Relaxed structures: Rb2ZrClI3Br2

In Rb2ZrClI3Br2, a fraction x of the Rb atoms was replaced by K. Every composition used one cell of 9 atoms with 2 of these sites, and the atoms and the lattice relaxed.

Rb2ZrClI3Br2 (Cm), relaxed in optB86b-vdW (VASP):
{"group": "Cm", "cell": {"a": 10.323, "b": 11.519, "c": 7.561, "beta": 132.53}, "sites": [["Br", "2a", 0.0373, 0.5, 0.4762], ["Br", "2a", 0.4572, 0, 0.9147], ["Cl", "2a", 0.0678, 0, 0.1004], ["I", "2a", 0.4536, 0.5, 0.5075], ["I", "4b", 0.2515, 0.251, 0.9991], ["Rb", "4b", 0.2441, 0.2289, 0.494], ["Zr", "2a", 0.2586, 0, 0.0149]]}

Rb2ZrClI3Br2 (Cm), relaxed in PBE0 (our DFT code):
{"group": "Cm", "cell": {"a": 10.894, "b": 11.74, "c": 7.784, "beta": 132.38}, "sites": [["Br", "2a", 0.0326, 0.5, 0.4534], ["Br", "2a", 0.435, 0, 0.8954], ["Cl", "2a", 0.0956, 0, 0.1228], ["I", "2a", 0.4615, 0.5, 0.5286], ["I", "4b", 0.2538, 0.2459, 0.0034], ["Rb", "4b", 0.2363, 0.2329, 0.4888], ["Zr", "2a", 0.2607, 0, 0.0153]]}

Rb2ZrClI3Br2 (Cm), relaxed in LDA (CP2K):
{"group": "Cm", "cell": {"a": 10.056, "b": 11.291, "c": 7.384, "beta": 132.39}, "sites": [["Br", "2a", 0.0416, 0.5, 0.4789], ["Br", "2a", 0.458, 0, 0.9101], ["Cl", "2a", 0.0677, 0, 0.105], ["I", "2a", 0.4493, 0.5, 0.504], ["I", "4b", 0.2517, 0.2528, 0.9993], ["Rb", "4b", 0.2437, 0.228, 0.4942], ["Zr", "2a", 0.2584, 0, 0.0152]]}

KRbZrClI3Br2 (P1), relaxed in PBEsol (our DFT code):
9
Lattice="3.5238 -5.7435 3.8677 3.5112 5.7095 3.8315 -7.4818 0.0084 -0.0355" pbc="T T T"
I -3.286 -0.139 0.383
I 1.694 -2.859 2.026
Br -0.732 0.059 3.498
Br 3.123 0.044 4.284
I -2.17 -2.878 5.601
Zr -2.161 -0.004 5.659
K 1.515 2.576 5.809
Rb 1.559 -2.681 5.879
Cl -0.122 0.021 7

KRbZrClI3Br2 (P1), relaxed in optB86b-vdW (VASP):
9
Lattice="3.4923 -5.7789 3.7868 3.4918 5.7654 3.7711 -7.4672 0.0007 0.0011" pbc="T T T"
I -3.298 -0.181 0.425
I 1.605 -2.872 2.012
Br -0.669 0.155 3.474
Br 3.105 0.038 4.154
I -2.161 -2.881 5.482
Zr -2.174 0.012 5.608
K 1.432 2.531 5.628
Rb 1.534 -2.674 5.784
Cl -0.154 0.031 7.008

KRbZrClI3Br2 (P1), relaxed in HSE06 (our DFT code):
9
Lattice="3.6412 -5.9366 4.0432 3.5822 5.8874 4.0265 -7.6812 0.0383 -0.0378" pbc="T T T"
I -3.309 -0.355 0.317
I 1.632 -3.038 2.321
Br -0.732 0.402 3.837
Br 3.274 0.053 4.555
I -2.114 -2.832 5.602
Zr -2.214 0.037 5.95
K 1.447 2.501 5.991
Rb 1.628 -2.737 6.181
Cl -0.178 -0.01 7.305

KRbZrClI3Br2 (P1), relaxed in PBE0 (our DFT code):
9
Lattice="3.6366 -5.931 4.0306 3.5826 5.8851 4.0144 -7.6767 0.0351 -0.0377" pbc="T T T"
I -3.313 -0.339 0.323
I 1.633 -3.031 2.297
Br -0.73 0.383 3.817
Br 3.271 0.049 4.536
I -2.117 -2.836 5.603
Zr -2.213 0.035 5.932
K 1.452 2.505 5.97
Rb 1.628 -2.734 6.163
Cl -0.18 -0.004 7.289

KRbZrClI3Br2 (P1), relaxed in LDA (CP2K):
9
Lattice="3.4095 -5.6801 3.6977 3.4062 5.6563 3.6694 -7.2872 0.0027 0.0012" pbc="T T T"
I -3.216 -0.202 0.456
I 1.536 -2.807 1.987
Br -0.639 0.192 3.368
Br 3.003 0.023 4.039
I -2.089 -2.845 5.31
K 1.377 2.438 5.444
Zr -2.117 0.01 5.474
Rb 1.506 -2.619 5.662
Cl -0.122 0.03 6.843

K2ZrClI3Br2 (Cm), relaxed in PBEsol (our DFT code):
{"group": "Cm", "cell": {"a": 10.37, "b": 11.378, "c": 7.39, "beta": 132.46}, "sites": [["Br", "2a", 0.0497, 0.5, 0.4734], ["Br", "2a", 0.437, 0, 0.8794], ["Cl", "2a", 0.0945, 0, 0.1401], ["I", "2a", 0.4439, 0.5, 0.5122], ["I", "4b", 0.2541, 0.2522, 0.0018], ["K", "4b", 0.2354, 0.2309, 0.4875], ["Zr", "2a", 0.2616, 0, 0.0165]]}

K2ZrClI3Br2 (Cm), relaxed in HSE06 (our DFT code) (doubtful: this method may have relaxed the cell to another structure than the given one):
{"group": "Cm", "cell": {"a": 10.891, "b": 11.187, "c": 7.546, "beta": 127.93}, "sites": [["Br", "2a", 0.0336, 0.5, 0.4259], ["Br", "2a", 0.4105, 0, 0.8382], ["Cl", "2a", 0.1253, 0, 0.172], ["I", "2a", 0.4739, 0.5, 0.5722], ["I", "4b", 0.2694, 0.257, 0.0178], ["K", "4b", 0.2075, 0.2355, 0.4687], ["Zr", "2a", 0.2686, 0, 0.0186]]}

K2ZrClI3Br2 (Cm), relaxed in PBE0 (our DFT code) (doubtful: this method may have relaxed the cell to another structure than the given one):
{"group": "Cm", "cell": {"a": 10.868, "b": 11.2, "c": 7.537, "beta": 128.02}, "sites": [["Br", "2a", 0.034, 0.5, 0.4272], ["Br", "2a", 0.4114, 0, 0.8392], ["Cl", "2a", 0.1243, 0, 0.1713], ["I", "2a", 0.473, 0.5, 0.5705], ["I", "4b", 0.269, 0.2567, 0.0174], ["K", "4b", 0.2083, 0.2355, 0.4691], ["Zr", "2a", 0.2685, 0, 0.0187]]}

K2ZrClI3Br2 (Cm), relaxed in LDA (CP2K):
{"group": "Cm", "cell": {"a": 10.023, "b": 11.257, "c": 7.186, "beta": 132.81}, "sites": [["Br", "2a", 0.0565, 0.5, 0.487], ["Br", "2a", 0.441, 0, 0.8773], ["Cl", "2a", 0.0855, 0, 0.1376], ["I", "2a", 0.434, 0.5, 0.4987], ["I", "4b", 0.2538, 0.2536, 0], ["K", "4b", 0.2408, 0.2302, 0.4916], ["Zr", "2a", 0.2594, 0, 0.0163]]}
